Relaxed structures: Sr2CdGeN

Biaxial strain was applied to Sr2CdGeN in the (001) plane. Positive strain is tensile. Indices refer to the conventional cell of the ordered crystal (P21/m). The atoms and the rest of the lattice relaxed, so that the only stress is the imposed one.

Sr2CdGeN (P21/m), relaxed in r2SCAN:
{"group": "P2_1/m", "cell": {"a": 7.591, "b": 3.838, "c": 9.027, "beta": 108.16}, "sites": [["Cd", "2e", 0.4667, 0.25, 0.2501], ["Ge", "2e", 0.2805, 0.25, 0.6901], ["N", "2e", 0.1652, 0.25, 0.1664], ["Sr", "2e", 0.171, 0.75, 0.366], ["Sr", "2e", 0.1836, 0.75, 0.9673]]}

Sr2CdGeN (P21/m), relaxed in r2SCAN+D3(BJ):
{"group": "P2_1/m", "cell": {"a": 7.551, "b": 3.815, "c": 8.956, "beta": 108.06}, "sites": [["Cd", "2e", 0.4666, 0.25, 0.2512], ["Ge", "2e", 0.2804, 0.25, 0.6897], ["N", "2e", 0.1647, 0.25, 0.1666], ["Sr", "2e", 0.1701, 0.75, 0.3669], ["Sr", "2e", 0.1844, 0.75, 0.9671]]}

Sr2CdGeN (P21/m), -1% biaxial strain in the (001) plane, relaxed in r2SCAN:
{"group": "P2_1/m", "cell": {"a": 7.515, "b": 3.799, "c": 9.073, "beta": 107.75}, "sites": [["Cd", "2e", 0.4684, 0.25, 0.2488], ["Ge", "2e", 0.2766, 0.25, 0.687], ["N", "2e", 0.1656, 0.25, 0.1653], ["Sr", "2e", 0.1723, 0.75, 0.3652], ["Sr", "2e", 0.1843, 0.75, 0.9666]]}

Sr2CdGeN (P21/m), -1% biaxial strain in the (001) plane, relaxed in PBEsol:
{"group": "P2_1/m", "cell": {"a": 7.452, "b": 3.75, "c": 9.0, "beta": 107.84}, "sites": [["Cd", "2e", 0.4684, 0.25, 0.2491], ["Ge", "2e", 0.2736, 0.25, 0.6858], ["N", "2e", 0.1645, 0.25, 0.1649], ["Sr", "2e", 0.1731, 0.75, 0.3653], ["Sr", "2e", 0.1849, 0.75, 0.9666]]}

Sr2CdGeN (P21/m), -1% biaxial strain in the (001) plane, relaxed in r2SCAN+D3(BJ):
{"group": "P2_1/m", "cell": {"a": 7.476, "b": 3.777, "c": 9.005, "beta": 107.68}, "sites": [["Cd", "2e", 0.4683, 0.25, 0.25], ["Ge", "2e", 0.2765, 0.25, 0.6866], ["N", "2e", 0.165, 0.25, 0.1655], ["Sr", "2e", 0.1716, 0.75, 0.3661], ["Sr", "2e", 0.1852, 0.75, 0.9666]]}

Sr2CdGeN (P21/m), -1% biaxial strain in the (001) plane, relaxed in HSE06:
{"group": "P2_1/m", "cell": {"a": 7.578, "b": 3.777, "c": 9.116, "beta": 108.02}, "sites": [["Cd", "2e", 0.467, 0.25, 0.2487], ["Ge", "2e", 0.2737, 0.25, 0.6863], ["N", "2e", 0.1664, 0.25, 0.1651], ["Sr", "2e", 0.1704, 0.75, 0.363], ["Sr", "2e", 0.182, 0.75, 0.9674]]}

Sr2CdGeN (P21/m), -2% biaxial strain in the (001) plane, relaxed in r2SCAN:
{"group": "P2_1/m", "cell": {"a": 7.439, "b": 3.761, "c": 9.122, "beta": 107.38}, "sites": [["Cd", "2e", 0.4701, 0.25, 0.2473], ["Ge", "2e", 0.273, 0.25, 0.684], ["N", "2e", 0.1658, 0.25, 0.1641], ["Sr", "2e", 0.1739, 0.75, 0.3645], ["Sr", "2e", 0.1851, 0.75, 0.9661]]}

Sr2CdGeN (P21/m), -2% biaxial strain in the (001) plane, relaxed in PBEsol:
{"group": "P2_1/m", "cell": {"a": 7.377, "b": 3.712, "c": 9.052, "beta": 107.48}, "sites": [["Cd", "2e", 0.4702, 0.25, 0.2474], ["Ge", "2e", 0.2697, 0.25, 0.6827], ["N", "2e", 0.1647, 0.25, 0.1638], ["Sr", "2e", 0.175, 0.75, 0.3645], ["Sr", "2e", 0.1858, 0.75, 0.9661]]}

Sr2CdGeN (P21/m), -2% biaxial strain in the (001) plane, relaxed in r2SCAN+D3(BJ):
{"group": "P2_1/m", "cell": {"a": 7.4, "b": 3.739, "c": 9.055, "beta": 107.29}, "sites": [["Cd", "2e", 0.47, 0.25, 0.2482], ["Ge", "2e", 0.2727, 0.25, 0.6835], ["N", "2e", 0.1653, 0.25, 0.1642], ["Sr", "2e", 0.1735, 0.75, 0.3654], ["Sr", "2e", 0.1859, 0.75, 0.9659]]}

Sr2CdGeN (P21/m), -2% biaxial strain in the (001) plane, relaxed in HSE06:
{"group": "P2_1/m", "cell": {"a": 7.501, "b": 3.739, "c": 9.162, "beta": 107.66}, "sites": [["Cd", "2e", 0.4687, 0.25, 0.247], ["Ge", "2e", 0.2699, 0.25, 0.6832], ["N", "2e", 0.1667, 0.25, 0.1639], ["Sr", "2e", 0.1722, 0.75, 0.3623], ["Sr", "2e", 0.1827, 0.75, 0.9667]]}

Sr2CdGeN (P21/m), -3% biaxial strain in the (001) plane, relaxed in r2SCAN:
{"group": "P2_1/m", "cell": {"a": 7.363, "b": 3.722, "c": 9.172, "beta": 106.98}, "sites": [["Cd", "2e", 0.4716, 0.25, 0.2454], ["Ge", "2e", 0.2696, 0.25, 0.681], ["N", "2e", 0.1659, 0.25, 0.1629], ["Sr", "2e", 0.1757, 0.75, 0.3638], ["Sr", "2e", 0.1859, 0.75, 0.9655]]}

Sr2CdGeN (P21/m), -3% biaxial strain in the (001) plane, relaxed in PBEsol:
{"group": "P2_1/m", "cell": {"a": 7.301, "b": 3.674, "c": 9.107, "beta": 107.06}, "sites": [["Cd", "2e", 0.4722, 0.25, 0.2449], ["Ge", "2e", 0.2655, 0.25, 0.679], ["N", "2e", 0.1652, 0.25, 0.1623], ["Sr", "2e", 0.1775, 0.75, 0.3636], ["Sr", "2e", 0.1863, 0.75, 0.9651]]}

Sr2CdGeN (P21/m), -3% biaxial strain in the (001) plane, relaxed in r2SCAN+D3(BJ):
{"group": "P2_1/m", "cell": {"a": 7.325, "b": 3.701, "c": 9.106, "beta": 106.89}, "sites": [["Cd", "2e", 0.4717, 0.25, 0.246], ["Ge", "2e", 0.2691, 0.25, 0.6803], ["N", "2e", 0.1655, 0.25, 0.1629], ["Sr", "2e", 0.1757, 0.75, 0.3647], ["Sr", "2e", 0.1865, 0.75, 0.9651]]}

Sr2CdGeN (P21/m), -3% biaxial strain in the (001) plane, relaxed in HSE06:
{"group": "P2_1/m", "cell": {"a": 7.424, "b": 3.7, "c": 9.211, "beta": 107.24}, "sites": [["Cd", "2e", 0.4711, 0.25, 0.2444], ["Ge", "2e", 0.2655, 0.25, 0.6793], ["N", "2e", 0.1677, 0.25, 0.1624], ["Sr", "2e", 0.1752, 0.75, 0.3614], ["Sr", "2e", 0.1827, 0.75, 0.965]]}

Sr2CdGeN (P21/m), -3% biaxial strain in the (001) plane, other dimensions held, relaxed in r2SCAN:
{"group": "P2_1/m", "cell": {"a": 7.364, "b": 3.722, "c": 9.001, "beta": 107.65}, "sites": [["Cd", "2e", 0.4706, 0.25, 0.2496], ["Ge", "2e", 0.2715, 0.25, 0.6845], ["N", "2e", 0.1649, 0.25, 0.165], ["Sr", "2e", 0.1739, 0.75, 0.3668], ["Sr", "2e", 0.1871, 0.75, 0.9663]]}

Sr2CdGeN (P21/m), -3% biaxial strain in the (001) plane, other dimensions held, relaxed in PBEsol:
{"group": "P2_1/m", "cell": {"a": 7.301, "b": 3.674, "c": 8.923, "beta": 107.7}, "sites": [["Cd", "2e", 0.4709, 0.25, 0.2494], ["Ge", "2e", 0.2678, 0.25, 0.6829], ["N", "2e", 0.1641, 0.25, 0.1645], ["Sr", "2e", 0.1754, 0.75, 0.3669], ["Sr", "2e", 0.1876, 0.75, 0.9659]]}

Sr2CdGeN (P21/m), -3% biaxial strain in the (001) plane, other dimensions held, relaxed in r2SCAN+D3(BJ):
{"group": "P2_1/m", "cell": {"a": 7.325, "b": 3.701, "c": 8.931, "beta": 107.55}, "sites": [["Cd", "2e", 0.4703, 0.25, 0.2507], ["Ge", "2e", 0.2715, 0.25, 0.684], ["N", "2e", 0.1643, 0.25, 0.1651], ["Sr", "2e", 0.1732, 0.75, 0.3676], ["Sr", "2e", 0.188, 0.75, 0.9661]]}

Sr2CdGeN (P21/m), -3% biaxial strain in the (001) plane, other dimensions held, relaxed in HSE06:
{"group": "P2_1/m", "cell": {"a": 7.424, "b": 3.7, "c": 9.044, "beta": 107.79}, "sites": [["Cd", "2e", 0.4701, 0.25, 0.2481], ["Ge", "2e", 0.2674, 0.25, 0.6822], ["N", "2e", 0.1669, 0.25, 0.1642], ["Sr", "2e", 0.1736, 0.75, 0.3643], ["Sr", "2e", 0.1836, 0.75, 0.9655]]}
